Relaxed structures: Zr2InN

In Zr2InN, one In atom in 8 was replaced by Cd, Sn or Pb. All runs used one cell of 32 atoms, in which the atoms and the lattice relaxed.

Zr2InN (P63/mmc), relaxed in HSEsol:
{"group": "P6_3/mmc", "cell": {"a": 3.25, "c": 14.795}, "sites": [["In", "2d", "1/3", "2/3", 0.75], ["N", "2a", 0, 0, 0], ["Zr", "4f", "1/3", "2/3", 0.0836]]}

Cd substituting for In in Zr2InN (P63/mmc), 1 in 8, relaxed in r2SCAN (doubtful: the k-mesh, or the interpolation on it, may be too coarse):
{"group": "P-6m2", "cell": {"a": 6.587, "c": 14.896}, "sites": [["Cd", "1a", 0, 0, 0], ["In", "1f", "2/3", "1/3", 0.5], ["In", "3j", 0.5003, 0.0005, 0], ["In", "3k", 0.1667, 0.3335, 0.5], ["N", "2h", "1/3", "2/3", 0.2486], ["N", "6n", 0.3343, 0.1671, 0.2497], ["Zr", "2g", 0, 0, 0.3332], ["Zr", "2i", "2/3", "1/3", 0.1662], ["Zr", "6n", 0.0001, 0.5001, 0.3337], ["Zr", "6n", 0.1661, 0.3323, 0.1668]]}

Cd substituting for In in Zr2InN (P63/mmc), 1 in 8, relaxed in PBEsol (doubtful: the k-mesh, or the interpolation on it, may be too coarse):
{"group": "P-6m2", "cell": {"a": 6.528, "c": 14.786}, "sites": [["Cd", "1a", 0, 0, 0], ["In", "1f", "2/3", "1/3", 0.5], ["In", "3j", 0.5004, 0.0008, 0], ["In", "3k", 0.1666, 0.3333, 0.5], ["N", "2h", "1/3", "2/3", 0.2487], ["N", "6n", 0.3341, 0.167, 0.2497], ["Zr", "2g", 0, 0, 0.333], ["Zr", "2i", "2/3", "1/3", 0.1664], ["Zr", "6n", 0.0002, 0.5001, 0.3334], ["Zr", "6n", 0.1662, 0.3324, 0.1667]]}

Cd substituting for In in Zr2InN (P63/mmc), 1 in 8, relaxed in r2SCAN+SOC (doubtful: the k-mesh, or the interpolation on it, may be too coarse):
{"group": "P-6m2", "cell": {"a": 6.587, "c": 14.888}, "sites": [["Cd", "1a", 0, 0, 0], ["In", "1f", "2/3", "1/3", 0.5], ["In", "3j", 0.5002, 0.0004, 0], ["In", "3k", 0.1666, 0.3333, 0.5], ["N", "2h", "1/3", "2/3", 0.2485], ["N", "6n", 0.3343, 0.1671, 0.2497], ["Zr", "2g", 0, 0, 0.3332], ["Zr", "2i", "2/3", "1/3", 0.1662], ["Zr", "6n", 0.0002, 0.5001, 0.3337], ["Zr", "6n", 0.1661, 0.3321, 0.1667]]}

Cd substituting for In in Zr2InN (P63/mmc), 1 in 8, relaxed in HSE06 (doubtful: the k-mesh, or the interpolation on it, may be too coarse):
{"group": "P-6m2", "cell": {"a": 6.554, "c": 14.898}, "sites": [["Cd", "1a", 0, 0, 0], ["In", "1f", "2/3", "1/3", 0.5], ["In", "3j", 0.5003, 0.0005, 0], ["In", "3k", 0.1667, 0.3335, 0.5], ["N", "2h", "1/3", "2/3", 0.2486], ["N", "6n", 0.3343, 0.1672, 0.2497], ["Zr", "2g", 0, 0, 0.3327], ["Zr", "2i", "2/3", "1/3", 0.1667], ["Zr", "6n", 0.0002, 0.5001, 0.3333], ["Zr", "6n", 0.1662, 0.3323, 0.1673]]}

Cd substituting for In in Zr2InN (P63/mmc), 1 in 8, relaxed in HSEsol (doubtful: the k-mesh, or the interpolation on it, may be too coarse):
{"group": "P-6m2", "cell": {"a": 6.509, "c": 14.775}, "sites": [["Cd", "1a", 0, 0, 0], ["In", "1f", "2/3", "1/3", 0.5], ["In", "3j", 0.5004, 0.0007, 0], ["In", "3k", 0.1667, 0.3335, 0.5], ["N", "2h", "1/3", "2/3", 0.2487], ["N", "6n", 0.3343, 0.1671, 0.2497], ["Zr", "2g", 0, 0, 0.3329], ["Zr", "2i", "2/3", "1/3", 0.1664], ["Zr", "6n", 0.0001, 0.5001, 0.3335], ["Zr", "6n", 0.1662, 0.3324, 0.167]]}

Sn substituting for In in Zr2InN (P63/mmc), 1 in 8, relaxed in r2SCAN (doubtful: the k-mesh, or the interpolation on it, may be too coarse):
{"group": "P-6m2", "cell": {"a": 6.58, "c": 14.883}, "sites": [["In", "1f", "2/3", "1/3", 0.5], ["In", "3j", 0.5014, 0.0027, 0], ["In", "3k", 0.167, 0.334, 0.5], ["N", "2h", "1/3", "2/3", 0.2498], ["N", "6n", 0.3322, 0.1661, 0.2498], ["Sn", "1a", 0, 0, 0], ["Zr", "2g", 0, 0, 0.3336], ["Zr", "2i", "2/3", "1/3", 0.166], ["Zr", "6n", 0.0001, 0.5001, 0.3335], ["Zr", "6n", 0.1667, 0.3335, 0.1645]]}

Sn substituting for In in Zr2InN (P63/mmc), 1 in 8, relaxed in PBEsol (doubtful: the k-mesh, or the interpolation on it, may be too coarse):
{"group": "P-6m2", "cell": {"a": 6.52, "c": 14.78}, "sites": [["In", "1f", "2/3", "1/3", 0.5], ["In", "3j", 0.5011, 0.0021, 0], ["In", "3k", 0.1669, 0.3338, 0.5], ["N", "2h", "1/3", "2/3", 0.2498], ["N", "6n", 0.3325, 0.1663, 0.2499], ["Sn", "1a", 0, 0, 0], ["Zr", "2g", 0, 0, 0.3336], ["Zr", "2i", "2/3", "1/3", 0.1661], ["Zr", "6n", 0.0002, 0.5001, 0.3334], ["Zr", "6n", 0.1667, 0.3333, 0.1649]]}

Sn substituting for In in Zr2InN (P63/mmc), 1 in 8, relaxed in r2SCAN+SOC (doubtful: the k-mesh, or the interpolation on it, may be too coarse):
{"group": "P-6m2", "cell": {"a": 6.579, "c": 14.878}, "sites": [["In", "1f", "2/3", "1/3", 0.5], ["In", "3j", 0.5013, 0.0026, 0], ["In", "3k", 0.1669, 0.3339, 0.5], ["N", "2h", "1/3", "2/3", 0.2497], ["N", "6n", 0.3324, 0.1662, 0.2498], ["Sn", "1a", 0, 0, 0], ["Zr", "2g", 0, 0, 0.3336], ["Zr", "2i", "2/3", "1/3", 0.166], ["Zr", "6n", 0.0003, 0.5001, 0.3335], ["Zr", "6n", 0.1666, 0.3333, 0.1645]]}

Sn substituting for In in Zr2InN (P63/mmc), 1 in 8, relaxed in HSE06 (doubtful: the k-mesh, or the interpolation on it, may be too coarse):
{"group": "P-6m2", "cell": {"a": 6.549, "c": 14.859}, "sites": [["In", "1f", "2/3", "1/3", 0.5], ["In", "3j", 0.5014, 0.0027, 0], ["In", "3k", 0.167, 0.3339, 0.5], ["N", "2h", "1/3", "2/3", 0.2498], ["N", "6n", 0.3322, 0.1661, 0.2498], ["Sn", "1a", 0, 0, 0], ["Zr", "2g", 0, 0, 0.3332], ["Zr", "2i", "2/3", "1/3", 0.1665], ["Zr", "6n", 0.0001, 0.5001, 0.3331], ["Zr", "6n", 0.1667, 0.3334, 0.165]]}

Sn substituting for In in Zr2InN (P63/mmc), 1 in 8, relaxed in HSEsol (doubtful: the k-mesh, or the interpolation on it, may be too coarse):
{"group": "P-6m2", "cell": {"a": 6.504, "c": 14.742}, "sites": [["In", "1f", "2/3", "1/3", 0.5], ["In", "3j", 0.5013, 0.0026, 0], ["In", "3k", 0.167, 0.334, 0.5], ["N", "2h", "1/3", "2/3", 0.2499], ["N", "6n", 0.3322, 0.1661, 0.2499], ["Sn", "1a", 0, 0, 0], ["Zr", "2g", 0, 0, 0.3335], ["Zr", "2i", "2/3", "1/3", 0.1662], ["Zr", "6n", 0.0001, 0.5, 0.3334], ["Zr", "6n", 0.1667, 0.3334, 0.1648]]}

Pb substituting for In in Zr2InN (P63/mmc), 1 in 8, relaxed in r2SCAN (doubtful: the k-mesh, or the interpolation on it, may be too coarse):
{"group": "P-6m2", "cell": {"a": 6.584, "c": 14.92}, "sites": [["In", "1f", "2/3", "1/3", 0.5], ["In", "3j", 0.5007, 0.0014, 0], ["In", "3k", 0.1668, 0.3336, 0.5], ["N", "2h", "1/3", "2/3", 0.2506], ["N", "6n", 0.3326, 0.1663, 0.2505], ["Pb", "1a", 0, 0, 0], ["Zr", "2g", 0, 0, 0.334], ["Zr", "2i", "2/3", "1/3", 0.1661], ["Zr", "6n", 0.1673, 0.3346, 0.1659], ["Zr", "6n", 0.5, 0.0001, 0.3339]]}

Pb substituting for In in Zr2InN (P63/mmc), 1 in 8, relaxed in PBEsol (doubtful: the k-mesh, or the interpolation on it, may be too coarse):
{"group": "P-6m2", "cell": {"a": 6.524, "c": 14.82}, "sites": [["In", "1f", "2/3", "1/3", 0.5], ["In", "3j", 0.5006, 0.0012, 0], ["In", "3k", 0.1668, 0.3335, 0.5], ["N", "2h", "1/3", "2/3", 0.2507], ["N", "6n", 0.3328, 0.1664, 0.2505], ["Pb", "1a", 0, 0, 0], ["Zr", "2g", 0, 0, 0.334], ["Zr", "2i", "2/3", "1/3", 0.1663], ["Zr", "6n", 0.1672, 0.3344, 0.1662], ["Zr", "6n", 0.5, 0.0001, 0.3339]]}

Pb substituting for In in Zr2InN (P63/mmc), 1 in 8, relaxed in r2SCAN+SOC (doubtful: the k-mesh, or the interpolation on it, may be too coarse):
{"group": "P-6m2", "cell": {"a": 6.584, "c": 14.907}, "sites": [["In", "1f", "2/3", "1/3", 0.5], ["In", "3j", 0.5009, 0.0018, 0], ["In", "3k", 0.1668, 0.3336, 0.5], ["N", "2h", "1/3", "2/3", 0.2504], ["N", "6n", 0.3327, 0.1663, 0.2504], ["Pb", "1a", 0, 0, 0], ["Zr", "2g", 0, 0, 0.3339], ["Zr", "2i", "2/3", "1/3", 0.166], ["Zr", "6n", 0.1672, 0.3344, 0.1657], ["Zr", "6n", 0.5, 0, 0.3339]]}

Pb substituting for In in Zr2InN (P63/mmc), 1 in 8, relaxed in HSE06 (doubtful: the k-mesh, or the interpolation on it, may be too coarse):
{"group": "P-6m2", "cell": {"a": 6.552, "c": 14.9}, "sites": [["In", "1f", "2/3", "1/3", 0.5], ["In", "3j", 0.5009, 0.0018, 0], ["In", "3k", 0.1668, 0.3336, 0.5], ["N", "2h", "1/3", "2/3", 0.2507], ["N", "6n", 0.3327, 0.1663, 0.2504], ["Pb", "1a", 0, 0, 0], ["Zr", "2g", 0, 0, 0.3335], ["Zr", "2i", "2/3", "1/3", 0.1665], ["Zr", "6n", 0.1672, 0.3345, 0.1662], ["Zr", "6n", 0.5001, 0.0001, 0.3335]]}

Pb substituting for In in Zr2InN (P63/mmc), 1 in 8, relaxed in HSEsol (doubtful: the k-mesh, or the interpolation on it, may be too coarse):
{"group": "P-6m2", "cell": {"a": 6.508, "c": 14.778}, "sites": [["In", "1f", "2/3", "1/3", 0.5], ["In", "3j", 0.5009, 0.0017, 0], ["In", "3k", 0.1668, 0.3336, 0.5], ["N", "2h", "1/3", "2/3", 0.2506], ["N", "6n", 0.3326, 0.1663, 0.2505], ["Pb", "1a", 0, 0, 0], ["Zr", "2g", 0, 0, 0.3339], ["Zr", "2i", "2/3", "1/3", 0.1663], ["Zr", "6n", 0.1672, 0.3344, 0.166], ["Zr", "6n", 0.5, 0, 0.3338]]}
